Relaxed structures: Pb3S2Se

The amount of Sb in Pb3S2Se was varied, by putting it in place of one Pb atom (next to 3 S and 3 Se) in cells of 24 and 12 atoms. In each cell the atoms and the lattice relaxed.

Sb substituting for Pb (next to 3 S and 3 Se) in Pb3S2Se (P-3m1), 8.33% Sb, relaxed in PBEsol:
{"group": "P3m1", "cell": {"a": 8.483, "c": 10.179}, "sites": [["Pb", "1b", "1/3", "2/3", 0.495], ["Pb", "1c", "2/3", "1/3", 0.1686], ["Pb", "3d", 0.1662, 0.3323, 0.1735], ["Pb", "3d", 0.3345, 0.1672, 0.4977], ["Pb", "3d", 0.5005, 0.0009, 0.8242], ["S", "1a", 0, 0, 0.3373], ["S", "1c", "2/3", "1/3", 0.6627], ["S", "3d", 0.0084, 0.5042, 0.3412], ["S", "3d", 0.1533, 0.3065, 0.6736], ["Sb", "1a", 0, 0, 0.8147], ["Se", "1b", "1/3", "2/3", 0.9999], ["Se", "3d", 0.3309, 0.1654, 0.9969]]}

Sb substituting for Pb (next to 3 S and 3 Se) in Pb3S2Se (P-3m1), 16.7% Sb, relaxed in PBEsol:
12
Lattice="4.2637 0 0 -2.1318 3.6924 0 0 0 19.9044" pbc="T T T"
Se 0 0 0.05
Pb 2.132 1.231 1.829
S 0 2.462 3.507
Pb 0 0 5.091
S 2.132 1.231 6.811
Sb 0 2.462 8.177
Se 0 0 9.724
Pb 2.132 1.231 11.596
S 0 2.462 13.156
Pb 0 0 14.873
S 2.132 1.231 16.493
Pb 0 2.462 18.166
